Relaxed structures: SrSnS2F

One point defect at a time was put into SrSnS2F: Sr vacancy; Sn vacancy; S-on-Sn antisite. The perfect cell has 40 atoms. Its lattice was held, and the atoms relaxed.

A neutral Sr vacancy in SrSnS2F (P4/nmm), 40-atom cell, relaxed in r2SCAN:
{"group": "I4mm", "cell": {"a": 7.81, "c": 28.137}, "sites": [["F", "8d", 0, 0.2411, 0.5027], ["F", "8d", 0, 0.273, 0.9946], ["S", "2a", 0, 0, 0.2087], ["S", "2a", 0, 0, 0.3947], ["S", "2a", 0, 0, 0.6997], ["S", "2a", 0, 0, 0.8991], ["S", "4b", 0, 0.5, 0.2035], ["S", "4b", 0, 0.5, 0.3953], ["S", "8c", 0.2431, 0.2431, 0.2966], ["S", "8c", 0.2446, 0.2446, 0.104], ["Sn", "2a", 0, 0, 0.3096], ["Sn", "2a", 0, 0, 0.8152], ["Sn", "4b", 0, 0.5, 0.311], ["Sn", "8c", 0.2473, 0.2473, 0.6871], ["Sr", "2a", 0, 0, 0.5577], ["Sr", "4b", 0, 0.5, 0.0518], ["Sr", "8c", 0.2497, 0.2497, 0.4497]]}

A neutral Sr vacancy in SrSnS2F (P4/nmm), 40-atom cell, relaxed in PBEsol:
{"group": "I4mm", "cell": {"a": 7.775, "c": 27.57}, "sites": [["F", "8d", 0, 0.2421, 0.5023], ["F", "8d", 0, 0.2716, 0.9946], ["S", "2a", 0, 0, 0.2058], ["S", "2a", 0, 0, 0.3969], ["S", "2a", 0, 0, 0.7027], ["S", "2a", 0, 0, 0.8972], ["S", "4b", 0, 0.5, 0.2031], ["S", "4b", 0, 0.5, 0.3955], ["S", "8c", 0.2475, 0.2475, 0.1042], ["S", "8c", 0.2486, 0.2486, 0.2971], ["Sn", "2a", 0, 0, 0.3101], ["Sn", "2a", 0, 0, 0.811], ["Sn", "4b", 0, 0.5, 0.3093], ["Sn", "8c", 0.2494, 0.2494, 0.6893], ["Sr", "2a", 0, 0, 0.5574], ["Sr", "4b", 0, 0.5, 0.0521], ["Sr", "8c", 0.2496, 0.2496, 0.9488]]}

A neutral Sr vacancy in SrSnS2F (P4/nmm), 40-atom cell, relaxed in r2SCAN+SOC:
{"group": "I4mm", "cell": {"a": 7.81, "c": 28.133}, "sites": [["F", "8d", 0, 0.2411, 0.5026], ["F", "8d", 0, 0.2729, 0.9947], ["S", "2a", 0, 0, 0.2084], ["S", "2a", 0, 0, 0.3949], ["S", "2a", 0, 0, 0.6999], ["S", "2a", 0, 0, 0.899], ["S", "4b", 0, 0.5, 0.2034], ["S", "4b", 0, 0.5, 0.3953], ["S", "8c", 0.2435, 0.2435, 0.2966], ["S", "8c", 0.2448, 0.2448, 0.104], ["Sn", "2a", 0, 0, 0.3098], ["Sn", "2a", 0, 0, 0.8151], ["Sn", "4b", 0, 0.5, 0.311], ["Sn", "8c", 0.2475, 0.2475, 0.6871], ["Sr", "2a", 0, 0, 0.5577], ["Sr", "4b", 0, 0.5, 0.0518], ["Sr", "8c", 0.2497, 0.2497, 0.4497]]}

A neutral Sn vacancy in SrSnS2F (P4/nmm), 40-atom cell, relaxed in r2SCAN (doubtful: the result may have an error that comes from the set-up or the analysis):
{"group": "I4mm", "cell": {"a": 7.81, "c": 28.137}, "sites": [["F", "8d", 0, 0.2509, 0.9994], ["F", "8d", 0, 0.2516, 0.5014], ["S", "2a", 0, 0, 0.2059], ["S", "2a", 0, 0, 0.3988], ["S", "2a", 0, 0, 0.7012], ["S", "2a", 0, 0, 0.8966], ["S", "4b", 0, 0.5, 0.2027], ["S", "4b", 0, 0.5, 0.3974], ["S", "8c", 0.23, 0.23, 0.7958], ["S", "8c", 0.2497, 0.2497, 0.1031], ["Sn", "2a", 0, 0, 0.8109], ["Sn", "4b", 0, 0.5, 0.3121], ["Sn", "8c", 0.2477, 0.2477, 0.1891], ["Sr", "2a", 0, 0, 0.0518], ["Sr", "2a", 0, 0, 0.5533], ["Sr", "4b", 0, 0.5, 0.0534], ["Sr", "8c", 0.2461, 0.2461, 0.4457]]}

A neutral Sn vacancy in SrSnS2F (P4/nmm), 40-atom cell, relaxed in PBEsol (doubtful: the result may have an error that comes from the set-up or the analysis):
{"group": "I4mm", "cell": {"a": 7.775, "c": 27.57}, "sites": [["F", "8d", 0, 0.2507, 0.9993], ["F", "8d", 0, 0.2515, 0.501], ["S", "2a", 0, 0, 0.2075], ["S", "2a", 0, 0, 0.3968], ["S", "2a", 0, 0, 0.7039], ["S", "2a", 0, 0, 0.8953], ["S", "4b", 0, 0.5, 0.203], ["S", "4b", 0, 0.5, 0.3973], ["S", "8c", 0.2333, 0.2333, 0.796], ["S", "8c", 0.2495, 0.2495, 0.6033], ["Sn", "2a", 0, 0, 0.8075], ["Sn", "4b", 0, 0.5, 0.31], ["Sn", "8c", 0.2463, 0.2463, 0.1913], ["Sr", "2a", 0, 0, 0.0524], ["Sr", "2a", 0, 0, 0.5534], ["Sr", "4b", 0, 0.5, 0.0538], ["Sr", "8c", 0.2462, 0.2462, 0.4448]]}

A neutral Sn vacancy in SrSnS2F (P4/nmm), 40-atom cell, relaxed in r2SCAN+SOC (doubtful: the result may have an error that comes from the set-up or the analysis):
{"group": "I4mm", "cell": {"a": 7.81, "c": 28.133}, "sites": [["F", "8d", 0, 0.2509, 0.9994], ["F", "8d", 0, 0.2516, 0.5014], ["S", "2a", 0, 0, 0.2058], ["S", "2a", 0, 0, 0.399], ["S", "2a", 0, 0, 0.701], ["S", "2a", 0, 0, 0.8967], ["S", "4b", 0, 0.5, 0.2027], ["S", "4b", 0, 0.5, 0.3974], ["S", "8c", 0.2298, 0.2298, 0.7958], ["S", "8c", 0.2496, 0.2496, 0.1031], ["Sn", "2a", 0, 0, 0.8111], ["Sn", "4b", 0, 0.5, 0.3121], ["Sn", "8c", 0.2477, 0.2477, 0.189], ["Sr", "2a", 0, 0, 0.0518], ["Sr", "2a", 0, 0, 0.5533], ["Sr", "4b", 0, 0.5, 0.0534], ["Sr", "8c", 0.2461, 0.2461, 0.4457]]}

A neutral S-on-Sn antisite in SrSnS2F (P4/nmm), 40-atom cell, relaxed in r2SCAN (doubtful: the result may have an error that comes from the set-up or the analysis):
{"group": "I4mm", "cell": {"a": 7.81, "c": 28.137}, "sites": [["F", "8d", 0, 0.249, 0.4985], ["F", "8d", 0, 0.2493, 0.0003], ["S", "2a", 0, 0, 0.2017], ["S", "2a", 0, 0, 0.3261], ["S", "2a", 0, 0, 0.3967], ["S", "2a", 0, 0, 0.6982], ["S", "2a", 0, 0, 0.8997], ["S", "4b", 0, 0.5, 0.2007], ["S", "4b", 0, 0.5, 0.3989], ["S", "8c", 0.2306, 0.2306, 0.7992], ["S", "8c", 0.2497, 0.2497, 0.6002], ["Sn", "2a", 0, 0, 0.8137], ["Sn", "4b", 0, 0.5, 0.3128], ["Sn", "8c", 0.249, 0.249, 0.1864], ["Sr", "2a", 0, 0, 0.0545], ["Sr", "2a", 0, 0, 0.5531], ["Sr", "4b", 0, 0.5, 0.053], ["Sr", "8c", 0.2466, 0.2466, 0.9468]]}

A neutral S-on-Sn antisite in SrSnS2F (P4/nmm), 40-atom cell, relaxed in PBEsol (doubtful: the result may have an error that comes from the set-up or the analysis):
{"group": "I4mm", "cell": {"a": 7.775, "c": 27.57}, "sites": [["F", "8d", 0, 0.2489, 0.4982], ["F", "8d", 0, 0.2491, 0.0002], ["S", "2a", 0, 0, 0.2036], ["S", "2a", 0, 0, 0.3214], ["S", "2a", 0, 0, 0.3938], ["S", "2a", 0, 0, 0.7002], ["S", "2a", 0, 0, 0.8985], ["S", "4b", 0, 0.5, 0.2017], ["S", "4b", 0, 0.5, 0.3987], ["S", "8c", 0.2355, 0.2355, 0.7991], ["S", "8c", 0.2493, 0.2493, 0.6009], ["Sn", "2a", 0, 0, 0.81], ["Sn", "4b", 0, 0.5, 0.3107], ["Sn", "8c", 0.2485, 0.2485, 0.1891], ["Sr", "2a", 0, 0, 0.0553], ["Sr", "2a", 0, 0, 0.5536], ["Sr", "4b", 0, 0.5, 0.0535], ["Sr", "8c", 0.2464, 0.2464, 0.946]]}

A neutral S-on-Sn antisite in SrSnS2F (P4/nmm), 40-atom cell, relaxed in r2SCAN+SOC (doubtful: the result may have an error that comes from the set-up or the analysis):
{"group": "I4mm", "cell": {"a": 7.81, "c": 28.133}, "sites": [["F", "8d", 0, 0.249, 0.4985], ["F", "8d", 0, 0.2493, 0.0003], ["S", "2a", 0, 0, 0.2017], ["S", "2a", 0, 0, 0.3262], ["S", "2a", 0, 0, 0.3967], ["S", "2a", 0, 0, 0.6981], ["S", "2a", 0, 0, 0.8998], ["S", "4b", 0, 0.5, 0.2006], ["S", "4b", 0, 0.5, 0.3989], ["S", "8c", 0.2304, 0.2304, 0.7992], ["S", "8c", 0.2497, 0.2497, 0.6002], ["Sn", "2a", 0, 0, 0.8138], ["Sn", "4b", 0, 0.5, 0.3128], ["Sn", "8c", 0.2491, 0.2491, 0.1863], ["Sr", "2a", 0, 0, 0.0545], ["Sr", "2a", 0, 0, 0.5531], ["Sr", "4b", 0, 0.5, 0.053], ["Sr", "8c", 0.2466, 0.2466, 0.9469]]}
